Relaxed structures: Sc5Co2As

In Sc5Co2As, one As atom in 4 was replaced by P, Ge or Pb. All runs used one cell of 32 atoms, in which the atoms and the lattice relaxed.

Sc5Co2As (Fmmm), relaxed in r2SCAN:
{"group": "Fmmm", "cell": {"a": 9.449, "b": 9.452, "c": 13.274}, "sites": [["As", "8f", 0.25, 0.25, 0.25], ["Co", "8g", 0.1259, 0, 0], ["Co", "8h", 0, 0.1243, 0.5], ["Sc", "8e", 0.25, 0.25, 0], ["Sc", "16m", 0, 0.1674, 0.1404], ["Sc", "16n", 0.1683, 0, 0.3592]]}

Sc5Co2As (Fmmm), relaxed in PBEsol:
{"group": "Fmmm", "cell": {"a": 9.414, "b": 9.415, "c": 12.948}, "sites": [["As", "8f", 0.25, 0.25, 0.25], ["Co", "8g", 0.1263, 0, 0.5], ["Co", "8h", 0, 0.1273, 0], ["Sc", "8e", 0.25, 0.25, 0], ["Sc", "16m", 0, 0.1666, 0.3588], ["Sc", "16n", 0.1662, 0, 0.1409]]}

P substituting for As in Sc5Co2As (Fmmm), 1 in 4, relaxed in r2SCAN:
{"group": "C222", "cell": {"a": 9.393, "b": 13.361, "c": 9.396}, "sites": [["As", "2b", 0, 0.5, 0], ["As", "2c", 0, 0.5, 0.5], ["As", "2d", 0, 0, 0.5], ["Co", "4k", 0.25, 0.25, 0.1237], ["Co", "4k", 0.25, 0.25, 0.3694], ["Co", "8l", 0.1259, 0.2498, 0.7519], ["P", "2a", 0, 0, 0], ["Sc", "4g", 0, 0.254, 0], ["Sc", "4h", 0, 0.2484, 0.5], ["Sc", "8l", 0.079, 0.1081, 0.246], ["Sc", "8l", 0.0815, 0.3912, 0.2509], ["Sc", "8l", 0.2451, 0.1073, 0.9195], ["Sc", "8l", 0.25, 0.1102, 0.5817]]}

P substituting for As in Sc5Co2As (Fmmm), 1 in 4, relaxed in PBEsol:
{"group": "C222", "cell": {"a": 9.379, "b": 12.959, "c": 9.376}, "sites": [["As", "2b", 0, 0.5, 0], ["As", "2c", 0, 0.5, 0.5], ["As", "2d", 0, 0, 0.5], ["Co", "4k", 0.25, 0.25, 0.1197], ["Co", "4k", 0.25, 0.25, 0.3713], ["Co", "8l", 0.1239, 0.2499, 0.7518], ["P", "2a", 0, 0, 0], ["Sc", "4g", 0, 0.2535, 0], ["Sc", "4h", 0, 0.2487, 0.5], ["Sc", "8l", 0.0814, 0.1077, 0.2461], ["Sc", "8l", 0.084, 0.3916, 0.2506], ["Sc", "8l", 0.2453, 0.1064, 0.9174], ["Sc", "8l", 0.2499, 0.1098, 0.5833]]}

P substituting for As in Sc5Co2As (Fmmm), 1 in 4, relaxed in HSE06:
{"group": "C222", "cell": {"a": 9.32, "b": 13.597, "c": 9.302}, "sites": [["As", "2b", 0, 0.5, 0], ["As", "2c", 0, 0.5, 0.5], ["As", "2d", 0, 0, 0.5], ["Co", "4k", 0.25, 0.25, 0.1116], ["Co", "4k", 0.25, 0.25, 0.384], ["Co", "8l", 0.1144, 0.2498, 0.7522], ["P", "2a", 0, 0, 0], ["Sc", "4g", 0, 0.2535, 0], ["Sc", "4h", 0, 0.2481, 0.5], ["Sc", "8l", 0.0811, 0.1097, 0.2462], ["Sc", "8l", 0.0837, 0.3894, 0.2509], ["Sc", "8l", 0.2456, 0.1086, 0.9182], ["Sc", "8l", 0.2497, 0.3884, 0.5833]]}

Ge substituting for As in Sc5Co2As (Fmmm), 1 in 4, relaxed in r2SCAN:
{"group": "C222", "cell": {"a": 9.37, "b": 13.667, "c": 9.366}, "sites": [["As", "2b", 0, 0.5, 0], ["As", "2c", 0, 0.5, 0.5], ["As", "2d", 0, 0, 0.5], ["Co", "4k", 0.25, 0.25, 0.1333], ["Co", "4k", 0.25, 0.25, 0.374], ["Co", "8l", 0.1297, 0.2512, 0.748], ["Ge", "2a", 0, 0, 0], ["Sc", "4g", 0, 0.2467, 0], ["Sc", "4h", 0, 0.25, 0.5], ["Sc", "8l", 0.0759, 0.3896, 0.2495], ["Sc", "8l", 0.0776, 0.1101, 0.2506], ["Sc", "8l", 0.2481, 0.3889, 0.9234], ["Sc", "8l", 0.2492, 0.3903, 0.577]]}

Ge substituting for As in Sc5Co2As (Fmmm), 1 in 4, relaxed in PBEsol:
{"group": "C222", "cell": {"a": 9.444, "b": 12.905, "c": 9.445}, "sites": [["As", "2b", 0, 0.5, 0], ["As", "2c", 0, 0.5, 0.5], ["As", "2d", 0, 0, 0.5], ["Co", "4k", 0.25, 0.25, 0.1323], ["Co", "4k", 0.25, 0.25, 0.3838], ["Co", "8l", 0.1243, 0.2499, 0.7475], ["Ge", "2a", 0, 0, 0], ["Sc", "4g", 0, 0.2453, 0], ["Sc", "4h", 0, 0.2487, 0.5], ["Sc", "8l", 0.0812, 0.3901, 0.2497], ["Sc", "8l", 0.0845, 0.1087, 0.2506], ["Sc", "8l", 0.248, 0.389, 0.9177], ["Sc", "8l", 0.2487, 0.3926, 0.584]]}

Ge substituting for As in Sc5Co2As (Fmmm), 1 in 4, relaxed in HSE06:
{"group": "C222", "cell": {"a": 9.317, "b": 13.735, "c": 9.325}, "sites": [["As", "2b", 0, 0.5, 0], ["As", "2c", 0, 0.5, 0.5], ["As", "2d", 0, 0, 0.5], ["Co", "4k", 0.25, 0.25, 0.1194], ["Co", "4k", 0.25, 0.25, 0.3861], ["Co", "8l", 0.1168, 0.251, 0.747], ["Ge", "2a", 0, 0, 0], ["Sc", "4g", 0, 0.2474, 0], ["Sc", "4h", 0, 0.2503, 0.5], ["Sc", "8l", 0.0792, 0.3887, 0.2498], ["Sc", "8l", 0.0799, 0.1116, 0.2504], ["Sc", "8l", 0.2489, 0.3875, 0.9207], ["Sc", "8l", 0.2495, 0.3893, 0.5803]]}

Pb substituting for As in Sc5Co2As (Fmmm), 1 in 4, relaxed in r2SCAN:
{"group": "C222", "cell": {"a": 9.46, "b": 13.661, "c": 9.44}, "sites": [["As", "2b", 0, 0.5, 0], ["As", "2c", 0, 0.5, 0.5], ["As", "2d", 0, 0, 0.5], ["Co", "4k", 0.25, 0.25, 0.1396], ["Co", "4k", 0.25, 0.25, 0.3891], ["Co", "8l", 0.13, 0.2544, 0.7424], ["Pb", "2a", 0, 0, 0], ["Sc", "4g", 0, 0.241, 0], ["Sc", "4h", 0, 0.2571, 0.5], ["Sc", "8l", 0.0779, 0.3891, 0.2482], ["Sc", "8l", 0.0827, 0.1161, 0.2607], ["Sc", "8l", 0.2371, 0.3822, 0.9232], ["Sc", "8l", 0.2498, 0.1068, 0.5797]]}

Pb substituting for As in Sc5Co2As (Fmmm), 1 in 4, relaxed in PBEsol:
{"group": "C222", "cell": {"a": 9.418, "b": 13.347, "c": 9.394}, "sites": [["As", "2b", 0, 0.5, 0], ["As", "2c", 0, 0.5, 0.5], ["As", "2d", 0, 0, 0.5], ["Co", "4k", 0.25, 0.25, 0.1385], ["Co", "4k", 0.25, 0.25, 0.3936], ["Co", "8l", 0.126, 0.2529, 0.7431], ["Pb", "2a", 0, 0, 0], ["Sc", "4g", 0, 0.2418, 0], ["Sc", "4h", 0, 0.2571, 0.5], ["Sc", "8l", 0.0798, 0.3895, 0.2482], ["Sc", "8l", 0.0841, 0.1161, 0.2607], ["Sc", "8l", 0.2381, 0.3821, 0.9203], ["Sc", "8l", 0.2494, 0.1062, 0.5826]]}

Pb substituting for As in Sc5Co2As (Fmmm), 1 in 4, relaxed in HSE06:
{"group": "C222", "cell": {"a": 9.507, "b": 13.897, "c": 9.275}, "sites": [["As", "2b", 0, 0.5, 0], ["As", "2c", 0, 0.5, 0.5], ["As", "2d", 0, 0, 0.5], ["Co", "4k", 0.25, 0.25, 0.1185], ["Co", "4k", 0.25, 0.25, 0.3992], ["Co", "8l", 0.1367, 0.2651, 0.7441], ["Pb", "2a", 0, 0, 0], ["Sc", "4g", 0, 0.2456, 0], ["Sc", "4h", 0, 0.2567, 0.5], ["Sc", "8l", 0.0767, 0.3871, 0.2498], ["Sc", "8l", 0.0988, 0.1184, 0.259], ["Sc", "8l", 0.2352, 0.3872, 0.9254], ["Sc", "8l", 0.2466, 0.3948, 0.5785]]}
